Relaxed structures: PtIn2

In PtIn2, every In atom was replaced by Al or Sn. Each began in the structure of PtIn2, and the atoms and the lattice relaxed within its symmetry.

PtSn2 (Fm-3m), held on the lattice of PtIn2, relaxed in PBEsol (VASP):
{"group": "Fm-3m", "cell": {"a": 6.373}, "sites": [["Pt", "4a", 0, 0, 0], ["Sn", "8c", 0.25, 0.25, 0.25]]}

PtSn2 (Fm-3m), held on the lattice of PtIn2, relaxed in PBE (GPAW):
{"group": "Fm-3m", "cell": {"a": 6.464}, "sites": [["Pt", "4a", 0, 0, 0], ["Sn", "8c", 0.25, 0.25, 0.25]]}

PtSn2 (Fm-3m), held on the lattice of PtIn2, relaxed in r2SCAN (VASP):
{"group": "Fm-3m", "cell": {"a": 6.411}, "sites": [["Pt", "4a", 0, 0, 0], ["Sn", "8c", 0.25, 0.25, 0.25]]}
